Relaxed structures: Sn2GeSi5

One point defect at a time was put into Sn2GeSi5: Si vacancy (next to 1 Ge, 1 Si and 2 Sn); Sn-on-Ge antisite; Si interstitial. The perfect cell has 32 atoms. Its lattice was held, and the atoms relaxed.

Sn2GeSi5 (P-42m), relaxed in PBEsol (GPAW):
{"group": "P-42m", "cell": {"a": 5.728, "c": 5.767}, "sites": [["Ge", "1a", 0, 0, 0], ["Si", "1d", 0.5, 0.5, 0], ["Si", "4n", 0.2534, 0.2534, 0.2287], ["Sn", "2f", 0, 0.5, 0.5]]}

A neutral Si vacancy (next to 1 Ge, 1 Si and 2 Sn) in Sn2GeSi5 (P-42m), 32-atom cell, relaxed in r2SCAN (VASP):
31
Lattice="5.7345 5.7345 5.7803 -5.7345 5.7345 -5.7803 -5.7345 5.7345 5.7803" pbc="T T T"
Ge -5.7 5.769 -5.695
Sn -3.186 6.03 -2.959
Sn -5.439 8.283 -2.959
Si -4.278 4.321 -1.309
Si -7.148 7.191 -1.309
Si -1.507 7.169 -1.313
Si -4.3 9.962 -1.313
Si -2.839 2.86 -0.015
Ge -5.731 5.738 0.032
Ge -0.01 5.708 -0.001
Si -8.609 8.63 -0.015
Si -2.869 8.6 0.031
Ge -5.761 11.459 -0.001
Si -1.313 4.13 1.344
Si -4.282 7.187 1.35
Si -1.443 10.026 1.307
Si -7.339 10.156 1.344
Sn -2.82 5.653 2.891
Sn 2.836 5.715 2.902
Sn -5.816 8.649 2.891
Sn 0.019 8.627 2.882
Sn -2.842 11.487 2.882
Sn -5.754 14.305 2.902
Si 4.293 7.146 4.482
Si -1.449 7.179 4.451
Si -4.29 10.02 4.451
Si -4.323 15.762 4.482
Si -2.756 8.713 5.683
Si 1.449 7.188 7.082
Si -1.45 10.019 7.12
Si -4.281 12.918 7.082

A neutral Si vacancy (next to 1 Ge, 1 Si and 2 Sn) in Sn2GeSi5 (P-42m), 32-atom cell, relaxed in PBEsol (GPAW):
31
Lattice="5.7284 5.7284 5.7672 -5.7284 5.7284 -5.7672 -5.7284 5.7284 5.7672" pbc="T T T"
Ge -5.663 5.794 -5.627
Sn -3.19 6.034 -3.008
Sn -5.423 8.267 -3.008
Si -4.263 4.329 -1.327
Si -7.128 7.194 -1.327
Si -1.516 7.157 -1.331
Si -4.299 9.941 -1.331
Si -2.839 2.863 -0.021
Ge -5.722 5.735 0.021
Ge -0.011 5.704 -0.012
Si -8.594 8.618 -0.021
Si -2.871 8.586 0.02
Si -1.319 4.134 1.337
Si -1.446 10.01 1.303
Si -7.323 10.138 1.337
Si -4.277 7.179 1.35
Sn -2.812 5.652 2.892
Sn 2.847 5.709 2.898
Sn -5.805 8.645 2.892
Sn 0.011 8.616 2.883
Sn -2.841 11.467 2.883
Sn -5.748 14.304 2.898
Si 4.3 7.141 4.486
Si -1.463 7.186 4.459
Si -4.27 9.994 4.459
Si -4.315 15.756 4.486
Ge -0.025 5.717 5.756
Si -2.826 8.63 5.769
Si 1.45 7.182 7.07
Si -1.451 10.006 7.093
Si -4.274 12.907 7.07

A neutral Sn-on-Ge antisite in Sn2GeSi5 (P-42m), 32-atom cell, relaxed in r2SCAN (VASP):
{"group": "I-42m", "cell": {"a": 11.469, "c": 11.561}, "sites": [["Ge", "2b", 0, 0, 0.5], ["Ge", "4c", 0, 0.5, 0], ["Si", "8i", 0.1249, 0.1249, 0.3853], ["Si", "8i", 0.1342, 0.1342, 0.8798], ["Si", "8i", 0.2471, 0.2471, 0.4995], ["Si", "16j", 0.126, 0.3737, 0.113], ["Sn", "2a", 0, 0, 0], ["Sn", "16j", 0.0002, 0.2521, 0.2513]]}

A neutral Sn-on-Ge antisite in Sn2GeSi5 (P-42m), 32-atom cell, relaxed in PBEsol (GPAW):
{"group": "I-42m", "cell": {"a": 11.457, "c": 11.534}, "sites": [["Ge", "2b", 0, 0, 0.5], ["Ge", "4c", 0, 0.5, 0], ["Si", "8i", 0.1251, 0.1251, 0.3851], ["Si", "8i", 0.134, 0.134, 0.8798], ["Si", "8i", 0.2472, 0.2472, 0.4996], ["Si", "16j", 0.1261, 0.3736, 0.1132], ["Sn", "2a", 0, 0, 0], ["Sn", "16j", 0.0002, 0.2521, 0.2513]]}

A neutral Si interstitial in Sn2GeSi5 (P-42m), 32-atom cell, relaxed in r2SCAN (VASP):
{"group": "I-42m", "cell": {"a": 11.469, "c": 11.561}, "sites": [["Ge", "4d", 0, 0.5, 0.25], ["Ge", "4e", 0, 0, 0.2474], ["Si", "2b", 0, 0, 0.5], ["Si", "8i", 0.1273, 0.1273, 0.1356], ["Si", "8i", 0.128, 0.128, 0.6382], ["Si", "8i", 0.2475, 0.2475, 0.2511], ["Si", "16j", 0.1258, 0.372, 0.8621], ["Sn", "8f", 0, 0.25, 0], ["Sn", "8g", 0, 0.2555, 0.5]]}

A neutral Si interstitial in Sn2GeSi5 (P-42m), 32-atom cell, relaxed in PBEsol (GPAW):
{"group": "I-42m", "cell": {"a": 11.457, "c": 11.534}, "sites": [["Ge", "4d", 0, 0.5, 0.25], ["Ge", "4e", 0, 0, 0.2493], ["Si", "2b", 0, 0, 0.5], ["Si", "8i", 0.127, 0.127, 0.1361], ["Si", "8i", 0.1296, 0.1296, 0.6381], ["Si", "8i", 0.2471, 0.2471, 0.2518], ["Si", "16j", 0.1256, 0.3719, 0.8624], ["Sn", "8f", 0, 0.2495, 0], ["Sn", "8g", 0, 0.2556, 0.5]]}
